Relaxed structures: VRhNiZn

Films of VRhNiZn with (110) faces were cut to different thicknesses. Each has the bulk's composition, and bare surfaces. The in-plane lattice was held at the bulk's, and all atoms relaxed.

VRhNiZn (P4mm), relaxed in PBEsol:
{"group": "P4mm", "cell": {"a": 2.709, "c": 6.773}, "sites": [["Ni", "1b", 0.5, 0.5, 0.2428], ["Rh", "1b", 0.5, 0.5, 0.7487], ["V", "1a", 0, 0, 0.0004], ["Zn", "1a", 0, 0, 0.4819]]}

The (110) surface of VRhNiZn (P4mm), 3.8 Å film, relaxed in r2SCAN:
8
Lattice="6.751 0 0 0 3.8614 0 0 0 14.9157" pbc="T T F"
Rh 1.493 0 6.473
V 0.088 1.931 6.456
Zn 3.459 1.931 6.52
Ni 5.263 0 6.708
Ni 5.263 1.931 8.208
Zn 3.459 0 8.395
Rh 1.493 1.931 8.443
V 0.088 0 8.46

The (110) surface of VRhNiZn (P4mm), 3.8 Å film, relaxed in PBEsol:
8
Lattice="6.7725 0 0 0 3.8313 0 0 0 14.9157" pbc="T T F"
Zn 3.462 1.916 6.449
Rh 1.583 0 6.47
V 0.116 1.916 6.555
Ni 5.175 0 6.729
Ni 5.175 1.916 8.187
V 0.116 0 8.361
Rh 1.583 1.916 8.445
Zn 3.462 0 8.467

The (110) surface of VRhNiZn (P4mm), 5.7 Å film, relaxed in r2SCAN:
12
Lattice="6.751 0 0 0 3.8614 0 0 0 16.8313" pbc="T T F"
Zn 3.51 1.931 6.343
Rh 1.602 0 6.425
Ni 5.143 0 6.663
V 0.063 1.931 6.706
V 0.014 0 8.416
Zn 3.44 0 8.416
Rh 1.783 1.931 8.416
Ni 5.037 1.931 8.416
V 0.063 1.931 10.125
Ni 5.143 0 10.168
Rh 1.602 0 10.407
Zn 3.51 1.931 10.488

The (110) surface of VRhNiZn (P4mm), 5.7 Å film, relaxed in PBEsol:
12
Lattice="6.7725 0 0 0 3.8313 0 0 0 16.8313" pbc="T T F"
Rh 1.614 0 6.448
Zn 3.516 1.916 6.356
Ni 5.16 0 6.673
V 0.063 1.916 6.704
V 0.008 0 8.416
Zn 3.452 0 8.416
Rh 1.774 1.916 8.416
Ni 5.069 1.916 8.416
V 0.063 1.916 10.128
Ni 5.16 0 10.159
Rh 1.614 0 10.383
Zn 3.516 1.916 10.476

The (110) surface of VRhNiZn (P4mm), 7.7 Å film, relaxed in r2SCAN:
16
Lattice="6.751 0 0 0 3.8614 0 0 0 18.747" pbc="T T F"
Zn 3.501 1.931 6.33
Rh 1.521 0 6.419
Ni 5.255 0 6.627
V 0.033 1.931 6.778
Zn 3.489 0 8.289
Rh 1.809 1.931 8.391
Ni 5.02 1.931 8.41
V 6.729 0 8.546
V 6.729 1.931 10.201
Ni 5.02 0 10.337
Rh 1.809 0 10.356
Zn 3.489 1.931 10.458
V 0.033 0 11.969
Ni 5.255 1.931 12.12
Rh 1.521 1.931 12.328
Zn 3.501 0 12.417

The (110) surface of VRhNiZn (P4mm), 7.7 Å film, relaxed in PBEsol:
16
Lattice="6.7725 0 0 0 3.8313 0 0 0 18.747" pbc="T T F"
Zn 3.507 1.916 6.348
Rh 1.542 0 6.445
Ni 5.262 0 6.641
V 0.036 1.916 6.78
Zn 3.499 0 8.307
Rh 1.799 1.916 8.4
Ni 5.051 1.916 8.414
V 6.749 0 8.541
V 6.749 1.916 10.206
Rh 1.799 0 10.347
Ni 5.051 0 10.333
Zn 3.499 1.916 10.44
V 0.036 0 11.967
Ni 5.262 1.916 12.106
Rh 1.542 1.916 12.302
Zn 3.507 0 12.399
